Magnetic moments of Gd5Re2C7 (Cmmm)

The starting structure is that of Lu5Re2C7 (Cmmm), with Lu replaced by Gd.

Method
VASP relaxed the atoms and the lattice in PBE+U, with PBE PAW potentials (C, Gd, Re), a 520 eV cutoff, Gaussian smearing of 0.1 eV, U = 6 eV on Gd f and 4×4×8 k-points along the computed cell's own vectors. The spins are collinear and spin–orbit coupling is left out, so no moment has an orbital part. An atom's moment is the part within a sphere round it, so the atoms' moments needn't add up to the cell's. In a test, a search of spin orders like the one below ended with antiparallel spins for three in four known antiferromagnets, and with parallel ones for seven in eight ferromagnets.

Computing times, on virtual CPUs of a shared Intel Xeon server
Method | k-points | Work | Runs | Total CPU time
PBE+U (VASP) | 4×4×8 | 1 cell of 14 atoms, relaxed | 7 | 60 h
A total includes any relaxation, mostly from another method's geometry, and further runs for band edges, spin states, other properties or references, whose cells and meshes can differ.

The PBE+U formation energy is against the pure elements, each relaxed by the same method, and has no fitted corrections. In a test on known compounds, such values lay typically 0.05 eV per atom from measured enthalpies, and over 0.18 in one case of ten. It doesn't show whether the crystal is stable against other compounds.

Structure
The crystal is orthorhombic (Cmmm). Its 14-atom cell in JSON:
{"lattice_angstrom": [[4.0073, -7.4409, 0.0], [4.0073, 7.4409, 0.0], [0.0, 0.0, 3.4748]], "species": ["C", "C", "C", "C", "C", "C", "C", "Gd", "Gd", "Gd", "Gd", "Gd", "Re", "Re"], "fractional": [[0.169, 0.169, 0.0], [0.831, 0.831, 0.0], [0.0, 0.0, 0.0], [0.3706, 0.6294, 0.5], [0.6294, 0.3706, 0.5], [0.5, 0.0, 0.0], [0.0, 0.5, 0.0], [0.3328, 0.0729, 0.5], [0.6672, 0.9271, 0.5], [0.0729, 0.3328, 0.5], [0.9271, 0.6672, 0.5], [0.5, 0.5, 0.0], [0.286, 0.714, 0.0], [0.714, 0.286, 0.0]]}

Spin moments in μB, in the same order of atoms:
PBE+U: −0.04 −0.04 0.00 −0.05 −0.05 −0.03 −0.03 6.88 6.88 6.88 6.88 6.90 −0.08 −0.08

Results
Net spin moment of the 14-atom cell: PBE+U gives 35.39 μB
Formation energy: PBE+U gives −0.270 eV/atom
Volume: PBE+U gives 14.80 Å³ per atom

In PBE+U the state given has parallel spins, and no gap or one of under 0.1 eV. Its spins started with sizes of 7 μB on Gd. The crystal was first relaxed from a start with parallel spins, and two other patterns of signs were then tried at that geometry. The first state is the one given. The nearest other had antiparallel spins that cancel, and lay within 1 meV per atom of Gd of it, above or below. So small a difference leaves the true order open. The relaxation kept the symmetry of the atoms and their starting spins. Any distortions of under 0.02 Å were then averaged out.